Relaxed structures: Na2LiS3

Hydrostatic pressure was applied to Na2LiS3. The atoms and the lattice relaxed at each pressure.

Na2LiS3 (Amm2), at 1.5 GPa, relaxed in PBE (VASP):
{"group": "Amm2", "cell": {"a": 5.165, "b": 12.754, "c": 7.334}, "sites": [["Li", "4e", 0.5, 0.174, 0.8262], ["Na", "2a", 0, 0, 0.6781], ["Na", "2b", 0.5, 0, 0.3555], ["Na", "4d", 0, 0.1518, 0.1597], ["S", "4c", 0.2962, 0, 0.9865], ["S", "8f", 0.2106, 0.1733, 0.5054]]}

Na2LiS3 (Amm2), at 3 GPa, relaxed in PBE (VASP):
{"group": "Amm2", "cell": {"a": 5.101, "b": 12.593, "c": 7.226}, "sites": [["Li", "4e", 0.5, 0.1746, 0.8258], ["Na", "2a", 0, 0, 0.6763], ["Na", "2b", 0.5, 0, 0.3551], ["Na", "4d", 0, 0.1512, 0.1604], ["S", "4c", 0.2945, 0, 0.9858], ["S", "8f", 0.2132, 0.1739, 0.5061]]}

Na2LiS3 (Amm2), at 4.5 GPa, relaxed in PBE (VASP):
{"group": "Amm2", "cell": {"a": 5.049, "b": 12.452, "c": 7.136}, "sites": [["Li", "4e", 0.5, 0.1748, 0.8258], ["Na", "2a", 0, 0, 0.6744], ["Na", "2b", 0.5, 0, 0.3547], ["Na", "4d", 0, 0.1507, 0.1613], ["S", "4c", 0.2931, 0, 0.985], ["S", "8f", 0.2154, 0.1745, 0.5067]]}
